Relaxed structures: Ru2RhAl3

Films of Ru2RhAl3 with (110) faces were cut to different thicknesses. Each has the bulk's composition, and bare surfaces. The in-plane lattice was held at the bulk's, and all atoms relaxed.

Ru2RhAl3 (P4/mmm), relaxed in r2SCAN+D3(BJ):
{"group": "P4/mmm", "cell": {"a": 2.965, "c": 8.911}, "sites": [["Al", "1d", 0.5, 0.5, 0.5], ["Al", "2h", 0.5, 0.5, 0.1707], ["Rh", "1a", 0, 0, 0], ["Ru", "2g", 0, 0, 0.3329]]}

The (110) surface of Ru2RhAl3 (P4/mmm), 4.2 Å film, relaxed in r2SCAN:
12
Lattice="8.9519 0 0 0 4.2121 0 0 0 15.1022" pbc="T T F"
Al 1.503 0 6.541
Al 7.449 0 6.541
Rh 0 2.106 6.54
Ru 2.993 2.106 6.5
Ru 5.958 2.106 6.5
Al 4.476 0 6.557
Al 4.476 2.106 8.545
Rh 0 0 8.562
Ru 2.993 0 8.602
Ru 5.958 0 8.602
Al 1.503 2.106 8.562
Al 7.449 2.106 8.562

The (110) surface of Ru2RhAl3 (P4/mmm), 4.2 Å film, relaxed in PBEsol:
12
Lattice="8.9291 0 0 0 4.2043 0 0 0 15.1022" pbc="T T F"
Al 1.494 0 6.493
Al 4.465 0 6.502
Al 7.436 0 6.493
Ru 2.996 2.102 6.527
Ru 5.933 2.102 6.527
Rh 0 2.102 6.561
Rh 0 0 8.541
Ru 2.996 0 8.575
Ru 5.933 0 8.575
Al 1.494 2.102 8.609
Al 4.465 2.102 8.6
Al 7.436 2.102 8.609

The (110) surface of Ru2RhAl3 (P4/mmm), 4.2 Å film, relaxed in r2SCAN+D3(BJ):
12
Lattice="8.9111 0 0 0 4.1926 0 0 0 15.1022" pbc="T T F"
Al 1.493 0 6.533
Al 7.418 0 6.533
Rh 0 2.096 6.537
Ru 2.98 2.096 6.5
Ru 5.931 2.096 6.5
Al 4.456 0 6.55
Rh 0 0 8.565
Ru 2.98 0 8.602
Ru 5.931 0 8.602
Al 1.493 2.096 8.569
Al 4.456 2.096 8.552
Al 7.418 2.096 8.569

The (110) surface of Ru2RhAl3 (P4/mmm), 6.3 Å film, relaxed in r2SCAN:
18
Lattice="8.9519 0 0 0 4.2121 0 0 0 17.2044" pbc="T T F"
Al 1.517 0 6.519
Al 4.476 0 6.545
Al 7.435 0 6.519
Ru 3.001 2.106 6.505
Ru 5.95 2.106 6.505
Rh 0 2.106 6.585
Rh 0 0 8.602
Ru 2.972 0 8.602
Ru 5.98 0 8.602
Al 1.534 2.106 8.602
Al 4.476 2.106 8.602
Al 7.418 2.106 8.602
Rh 0 2.106 10.619
Al 1.517 0 10.686
Al 4.476 0 10.66
Al 7.435 0 10.686
Ru 3.001 2.106 10.699
Ru 5.95 2.106 10.699

The (110) surface of Ru2RhAl3 (P4/mmm), 6.3 Å film, relaxed in PBEsol:
18
Lattice="8.9291 0 0 0 4.2043 0 0 0 17.2044" pbc="T T F"
Al 1.51 0 6.5
Al 4.465 0 6.518
Al 7.42 0 6.5
Ru 2.992 2.102 6.531
Ru 5.937 2.102 6.531
Rh 0 2.102 6.59
Rh 0 0 8.602
Ru 2.969 0 8.602
Ru 5.96 0 8.602
Al 1.517 2.102 8.602
Al 4.465 2.102 8.602
Al 7.412 2.102 8.602
Rh 0 2.102 10.614
Al 1.51 0 10.704
Al 4.465 0 10.686
Al 7.42 0 10.704
Ru 2.992 2.102 10.673
Ru 5.937 2.102 10.673

The (110) surface of Ru2RhAl3 (P4/mmm), 6.3 Å film, relaxed in r2SCAN+D3(BJ):
18
Lattice="8.9111 0 0 0 4.1926 0 0 0 17.2044" pbc="T T F"
Al 1.508 0 6.515
Al 4.456 0 6.543
Al 7.403 0 6.515
Ru 2.987 2.096 6.503
Ru 5.924 2.096 6.503
Rh 0 2.096 6.582
Rh 0 0 8.602
Ru 2.958 0 8.602
Ru 5.953 0 8.602
Al 1.526 2.096 8.602
Al 4.456 2.096 8.602
Al 7.386 2.096 8.602
Rh 0 2.096 10.622
Al 1.508 0 10.689
Al 4.456 0 10.661
Al 7.403 0 10.689
Ru 2.987 2.096 10.702
Ru 5.924 2.096 10.702

The (110) surface of Ru2RhAl3 (P4/mmm), 8.4 Å film, relaxed in r2SCAN:
24
Lattice="8.9519 0 0 0 4.2121 0 0 0 19.3066" pbc="T T F"
Al 1.508 0 6.525
Al 4.476 0 6.549
Al 7.444 0 6.525
Ru 2.999 2.106 6.487
Ru 5.953 2.106 6.487
Rh 0 2.106 6.582
Rh 0 0 8.64
Ru 2.972 0 8.623
Ru 5.979 0 8.623
Al 1.537 2.106 8.579
Al 4.476 2.106 8.588
Al 7.415 2.106 8.579
Al 1.537 0 10.728
Al 4.476 0 10.719
Al 7.415 0 10.728
Rh 0 2.106 10.667
Ru 2.972 2.106 10.683
Ru 5.979 2.106 10.683
Rh 0 0 12.725
Ru 2.999 0 12.82
Ru 5.953 0 12.82
Al 1.508 2.106 12.781
Al 4.476 2.106 12.758
Al 7.444 2.106 12.781

The (110) surface of Ru2RhAl3 (P4/mmm), 8.4 Å film, relaxed in PBEsol:
24
Lattice="8.9291 0 0 0 4.2043 0 0 0 19.3066" pbc="T T F"
Al 1.5 0 6.492
Al 4.465 0 6.506
Al 7.429 0 6.492
Ru 2.999 2.102 6.529
Ru 5.931 2.102 6.529
Rh 0 2.102 6.597
Rh 0 0 8.629
Ru 2.966 0 8.612
Ru 5.964 0 8.612
Al 1.519 2.102 8.6
Al 4.465 2.102 8.617
Al 7.41 2.102 8.6
Al 1.519 0 10.707
Al 4.465 0 10.689
Al 7.41 0 10.707
Rh 0 2.102 10.678
Ru 2.966 2.102 10.695
Ru 5.964 2.102 10.695
Rh 0 0 12.71
Ru 2.999 0 12.778
Ru 5.931 0 12.778
Al 1.5 2.102 12.814
Al 4.465 2.102 12.801
Al 7.429 2.102 12.814

The (110) surface of Ru2RhAl3 (P4/mmm), 8.4 Å film, relaxed in r2SCAN+D3(BJ):
24
Lattice="8.9111 0 0 0 4.1926 0 0 0 19.3066" pbc="T T F"
Al 1.5 0 6.524
Al 4.456 0 6.548
Al 7.411 0 6.524
Ru 2.986 2.096 6.489
Ru 5.925 2.096 6.489
Rh 0 2.096 6.584
Rh 0 0 8.641
Ru 2.959 0 8.622
Ru 5.953 0 8.622
Al 1.529 2.096 8.583
Al 4.456 2.096 8.594
Al 7.382 2.096 8.583
Al 1.529 0 10.723
Al 4.456 0 10.713
Al 7.382 0 10.723
Rh 0 2.096 10.666
Ru 2.959 2.096 10.684
Ru 5.953 2.096 10.684
Rh 0 0 12.722
Ru 2.986 0 12.817
Ru 5.925 0 12.817
Al 1.5 2.096 12.782
Al 4.456 2.096 12.759
Al 7.411 2.096 12.782
